Computed properties of FePt4Co3 (P-4m2)

FePt4Co3 was built from FePt4Ni3 (P-4m2; itself made from Ni3Fe by substitution) by replacing Ni by Co.

How was it computed?
The geometry is from PBEsol (Quantum ESPRESSO, 45 Ry cutoff) under symmetry constraints. Values from the machine-learned potential MACE-MPA-0 follow a separate relaxation.

Computing times, on virtual CPUs of a shared server
Method | k-points | One run
PBEsol (Quantum ESPRESSO) | 11×11×6 | 2.8 min on 16 CPUs
MACE-MPA-0 | n/a | under 1 s on 1 CPU
One run is the wall time to compute the 8-atom cell from scratch, at fixed geometry with those k-points, plus any analysis of its bands, orbitals and charges, which differs between methods.

The density of states is a broadened average over interpolated bands, and can be 20% or more from the value at the Fermi level itself. In a related crystal, the formation energy, spin moment per atom and density of states at E_F still moved on a denser k-mesh. The spins were started parallel, and another order may lie lower.

What does the calculation predict?
Property | PBEsol | MACE-MPA-0
Formation energy (eV/atom) | −0.067 | −0.096
Spin moment per atom (μB) | 1.17 | n/a
Volume per atom (Å³) | 13.02 | 13.69
Bulk modulus (GPa) | n/a | 237
Density of states at E_F (states/eV per atom) | 1.05 | n/a

It has no band gap in PBEsol, and the states at the Fermi level are mainly Co d and Pt d. Local-orbital PBE in the program CP2K has no result, as it didn't converge within the allowed steps.

What is known of its stability?
At 0 K, MACE-MPA-0 finds no imaginary vibration in a supercell of 32 atoms.

Where are the atoms?
The crystal is tetragonal (P-4m2). Its primitive cell in POSCAR format:
FePt4Co3
1.0
3.7396 0 0
0 3.7396 0
0 0 7.4483
Fe Co Pt
1 3 4
Direct
0 0 0.5
0 0.5 0.2636
0.5 0.5 0.5
0.5 0 0.7364
0 0 0
0.5 0.5 0
0.5 0 0.2686
0 0.5 0.7314